Relaxed structures: In7As6Sb

The amount of Sn in In7As6Sb was varied, by putting it in place of one In atom (site 4 of 4) in cells of 28 and 14 atoms. In each cell the atoms and the lattice relaxed.

In7As6Sb (I-4m2), relaxed in r2SCAN:
{"group": "I-4m2", "cell": {"a": 4.378, "c": 42.993}, "sites": [["As", "4e", 0, 0, 0.0752], ["As", "4e", 0, 0, 0.2151], ["As", "4e", 0, 0, 0.3548], ["In", "2c", 0, 0.5, 0.25], ["In", "4f", 0, 0.5, 0.1103], ["In", "4f", 0, 0.5, 0.5402], ["In", "4f", 0, 0.5, 0.6801], ["Sb", "2b", 0, 0, 0.5]]}

Sn substituting for In (site 4 of 4) in In7As6Sb (I-4m2), 7.14% Sn, relaxed in r2SCAN:
28
Lattice="-4.3785 4.3964 0 -4.3786 -4.3964 0 -2.1893 -2.1982 21.6246" pbc="T T T"
In -4.379 -2.198 1.75
Sn -4.379 2.198 1.754
As -4.379 -4.371 3.274
As -4.379 -0.026 3.274
In -6.568 0 4.81
In -2.189 0 4.81
As -6.568 -2.198 6.296
As -2.189 -2.198 6.296
In -4.379 -2.198 7.815
In -4.379 2.198 7.817
As -4.378 -4.396 9.309
As -4.379 0 9.309
In -6.568 -4.396 10.821
In -6.568 0 10.822
As -6.568 -2.199 12.321
As -2.189 -2.198 12.321
In -8.757 -2.198 13.826
In -4.379 -2.198 13.825
As -8.755 0 15.332
As -4.381 0 15.332
In -6.568 -4.396 16.828
In -6.568 0 16.833
As -6.568 -2.202 18.348
As -2.189 -2.195 18.348
In -8.757 -2.198 19.846
In -4.379 -2.198 19.846
Sb -8.741 -4.396 21.602
Sb -4.395 -4.396 21.602

Sn substituting for In (site 4 of 4) in In7As6Sb (I-4m2), 7.14% Sn, relaxed in PBEsol:
28
Lattice="-4.3644 4.3775 0 -4.3644 -4.3774 0 -2.1822 -2.1887 21.5202" pbc="T T T"
In -4.364 -2.189 1.744
Sn -4.364 2.189 1.735
As -4.364 -4.359 3.255
As -4.364 -0.018 3.255
In -6.547 0 4.784
In -2.182 0 4.784
As -6.543 -2.189 6.264
As -2.186 -2.189 6.264
In -4.364 -2.189 7.78
In -4.364 2.189 7.774
As -8.728 -0.002 9.264
As -4.365 0.002 9.264
In -6.547 -4.377 10.768
In -6.547 0 10.77
As -6.546 -2.19 12.263
As -2.182 -2.188 12.263
In -8.729 -2.189 13.759
In -4.364 -2.189 13.76
As -8.725 0 15.261
As -4.368 0 15.261
In -6.547 -4.377 16.745
In -6.547 0 16.756
As -6.547 -2.195 18.263
As -2.182 -2.183 18.263
In -8.729 -2.189 19.752
In -4.364 -2.189 19.752
Sb -8.709 -4.377 21.498
Sb -4.384 -4.377 21.498

Sn substituting for In (site 4 of 4) in In7As6Sb (I-4m2), 14.3% Sn, relaxed in r2SCAN:
14
Lattice="0 -4.4228 0 -4.4188 0 0 2.2094 -2.2114 -21.5148" pbc="T T T"
Sn -2.209 -4.423 -19.754
As -2.209 -2.211 -18.259
In 0 -2.211 -16.705
As 0 -4.423 -15.228
In -2.209 -4.423 -13.72
As -2.209 -2.211 -12.241
In 0 -2.211 -10.744
As 0 -4.423 -9.257
In -2.209 -4.423 -7.769
As -2.209 -2.211 -6.274
In 0 -2.211 -4.795
As 0 -4.423 -3.276
In -2.209 -4.423 -1.806
Sb -2.209 -2.211 -0.017

Sn substituting for In (site 4 of 4) in In7As6Sb (I-4m2), 14.3% Sn, relaxed in PBEsol:
14
Lattice="0 -4.4052 0 -4.4036 0 0 2.2018 -2.2026 -21.3924" pbc="T T T"
Sn -2.202 -4.405 -19.645
As -2.202 -2.203 -18.152
In 0 -2.203 -16.612
As 0 -4.405 -15.141
In -2.202 -4.405 -13.643
As -2.202 -2.203 -12.171
In 0 -2.203 -10.684
As 0 -4.405 -9.203
In -2.202 -4.405 -7.725
As -2.202 -2.203 -6.237
In 0 -2.203 -4.766
As 0 -4.405 -3.256
In -2.202 -4.405 -1.794
Sb -2.202 -2.203 -0.022
